Relaxed structures: Na2H2PCl

In Na2H2PCl, every P atom was replaced by N, As or Sb. Each began in the structure of Na2H2PCl, and the atoms and the lattice relaxed within its symmetry.

Na2H2PCl (Pm), unstable to distortion according to a learned potential, relaxed in PBE (Quantum ESPRESSO):
{"group": "Pm", "cell": {"a": 3.96, "b": 3.58, "c": 7.928, "beta": 92.92}, "sites": [["Cl", "1b", 0.2583, 0.5, 0.853], ["H", "1a", 0.148, 0, 0.4251], ["H", "1b", 0.7769, 0.5, 0.405], ["Na", "1a", 0.745, 0, 0.7481], ["Na", "1b", 0.2811, 0.5, 0.1903], ["P", "1a", 0.7907, 0, 0.3786]]}

Na2H2AsCl (Pm), held on the lattice of Na2H2PCl, relaxed in PBE (Quantum ESPRESSO):
{"group": "Pm", "cell": {"a": 3.957, "b": 3.584, "c": 7.911, "beta": 92.76}, "sites": [["As", "1a", 0.7801, 0, 0.3789], ["Cl", "1b", 0.2501, 0.5, 0.8493], ["H", "1a", 0.1725, 0, 0.4149], ["H", "1b", 0.7839, 0.5, 0.4199], ["Na", "1a", 0.7385, 0, 0.7537], ["Na", "1b", 0.275, 0.5, 0.1833]]}
